Relaxed structures: Mg3Zn2Cd3S8

In Mg3Zn2Cd3S8, every S atom was replaced by Se or Te. Each began in the structure of Mg3Zn2Cd3S8, and the atoms and the lattice relaxed within its symmetry.

Mg3Zn2Cd3S8 (Pm), relaxed in r2SCAN (VASP):
{"group": "Pm", "cell": {"a": 6.973, "b": 4.009, "c": 13.053, "beta": 90.1}, "sites": [["Cd", "1b", 0.1666, 0.5, 0.2493], ["Cd", "1b", 0.4991, 0.5, 0.4986], ["Cd", "1b", 0.8312, 0.5, 0.7525], ["Mg", "1a", 0.0005, 0, 0.0029], ["Mg", "1a", 0.9998, 0, 0.5016], ["Mg", "1b", 0.5008, 0.5, 0.0008], ["S", "1a", 0.0172, 0, 0.8168], ["S", "1a", 0.3241, 0, 0.5717], ["S", "1a", 0.6679, 0, 0.0639], ["S", "1a", 0.9812, 0, 0.3144], ["S", "1b", 0.1682, 0.5, 0.0563], ["S", "1b", 0.4831, 0.5, 0.8114], ["S", "1b", 0.5182, 0.5, 0.3027], ["S", "1b", 0.8416, 0.5, 0.5595], ["Zn", "1a", 0.3315, 0, 0.7527], ["Zn", "1a", 0.669, 0, 0.245]]}

Mg3Zn2Cd3S8 (Pm), relaxed in LDA (GPAW):
{"group": "Pm", "cell": {"a": 6.846, "b": 3.936, "c": 12.834, "beta": 90.05}, "sites": [["Cd", "1b", 0.1665, 0.5, 0.7504], ["Cd", "1b", 0.4996, 0.5, 0.5019], ["Cd", "1b", 0.8316, 0.5, 0.2473], ["Mg", "1a", 0.001, 0, 0.4985], ["Mg", "1a", 0.999, 0, 0.9975], ["Mg", "1b", 0.501, 0.5, 0.9998], ["S", "1a", 0.018, 0, 0.185], ["S", "1a", 0.3276, 0, 0.4286], ["S", "1a", 0.6666, 0, 0.9339], ["S", "1a", 0.9808, 0, 0.6868], ["S", "1b", 0.1678, 0.5, 0.9426], ["S", "1b", 0.4835, 0.5, 0.1901], ["S", "1b", 0.5165, 0.5, 0.6964], ["S", "1b", 0.8394, 0.5, 0.4395], ["Zn", "1a", 0.3334, 0, 0.2484], ["Zn", "1a", 0.6675, 0, 0.7534]]}

Mg3Zn2Cd3Se8 (Pm), relaxed in LDA (GPAW):
{"group": "Pm", "cell": {"a": 7.164, "b": 4.124, "c": 13.474, "beta": 90.1}, "sites": [["Cd", "1b", 0.1664, 0.5, 0.7507], ["Cd", "1b", 0.4997, 0.5, 0.5018], ["Cd", "1b", 0.832, 0.5, 0.248], ["Mg", "1a", 0.0013, 0, 0.499], ["Mg", "1a", 0.9985, 0, 0.9977], ["Mg", "1b", 0.5015, 0.5, 0], ["Se", "1a", 0.0167, 0, 0.1856], ["Se", "1a", 0.3291, 0, 0.4292], ["Se", "1a", 0.666, 0, 0.9331], ["Se", "1a", 0.9823, 0, 0.6873], ["Se", "1b", 0.1678, 0.5, 0.9419], ["Se", "1b", 0.485, 0.5, 0.1903], ["Se", "1b", 0.5146, 0.5, 0.695], ["Se", "1b", 0.8384, 0.5, 0.4392], ["Zn", "1a", 0.334, 0, 0.2489], ["Zn", "1a", 0.6667, 0, 0.7525]]}

Mg3Zn2Cd3Te8 (Pm), relaxed in LDA (GPAW):
{"group": "Pm", "cell": {"a": 7.677, "b": 4.425, "c": 14.536, "beta": 90.17}, "sites": [["Cd", "1b", 0.1664, 0.5, 0.7503], ["Cd", "1b", 0.4996, 0.5, 0.5018], ["Cd", "1b", 0.8327, 0.5, 0.2491], ["Mg", "1a", 0.0027, 0, 0.5001], ["Mg", "1a", 0.9973, 0, 0.9991], ["Mg", "1b", 0.5023, 0.5, 0.0012], ["Te", "1a", 0.0146, 0, 0.188], ["Te", "1a", 0.3335, 0, 0.4299], ["Te", "1a", 0.6649, 0, 0.9301], ["Te", "1a", 0.9847, 0, 0.6887], ["Te", "1b", 0.1677, 0.5, 0.9394], ["Te", "1b", 0.4874, 0.5, 0.1918], ["Te", "1b", 0.511, 0.5, 0.6924], ["Te", "1b", 0.8353, 0.5, 0.4382], ["Zn", "1a", 0.3349, 0, 0.25], ["Zn", "1a", 0.665, 0, 0.7499]]}

Mg3Zn2Cd3Se8 (Pm), held on the lattice of Mg3Zn2Cd3S8, relaxed in r2SCAN (VASP):
{"group": "Pm", "cell": {"a": 6.973, "b": 4.009, "c": 13.052, "beta": 90.1}, "sites": [["Cd", "1b", 0.0006, 0.5, 0.2417], ["Cd", "1b", 0.7087, 0.5, 0.4895], ["Cd", "1b", 0.9962, 0.5, 0.7487], ["Mg", "1a", 0.2143, 0, 0.4711], ["Mg", "1a", 0.7786, 0, 0.9824], ["Mg", "1b", 0.3033, 0.5, 0.9803], ["Se", "1a", 0.1872, 0, 0.8385], ["Se", "1a", 0.4584, 0, 0.0717], ["Se", "1a", 0.5245, 0, 0.5726], ["Se", "1a", 0.8165, 0, 0.3335], ["Se", "1b", 0.0574, 0.5, 0.5576], ["Se", "1b", 0.3413, 0.5, 0.3294], ["Se", "1b", 0.6517, 0.5, 0.8319], ["Se", "1b", 0.9633, 0.5, 0.0493], ["Zn", "1a", 0.4915, 0, 0.7514], ["Zn", "1a", 0.5066, 0, 0.2504]]}

Mg3Zn2Cd3Se8 (Pm), held on the lattice of Mg3Zn2Cd3S8, relaxed in LDA (GPAW):
{"group": "Pm", "cell": {"a": 6.846, "b": 3.936, "c": 12.834, "beta": 90.05}, "sites": [["Cd", "1b", 0.7045, 0.5, 0.5046], ["Cd", "1b", 0.9986, 0.5, 0.7585], ["Cd", "1b", 0.9994, 0.5, 0.2483], ["Mg", "1a", 0.1958, 0, 0.5367], ["Mg", "1a", 0.7857, 0, 0.0216], ["Mg", "1b", 0.3134, 0.5, 0.019], ["Se", "1a", 0.1885, 0, 0.1596], ["Se", "1a", 0.4672, 0, 0.9265], ["Se", "1a", 0.5094, 0, 0.4315], ["Se", "1a", 0.8215, 0, 0.6621], ["Se", "1b", 0.0536, 0.5, 0.4399], ["Se", "1b", 0.3417, 0.5, 0.6718], ["Se", "1b", 0.6497, 0.5, 0.1703], ["Se", "1b", 0.9694, 0.5, 0.9509], ["Zn", "1a", 0.491, 0, 0.2516], ["Zn", "1a", 0.5103, 0, 0.7473]]}
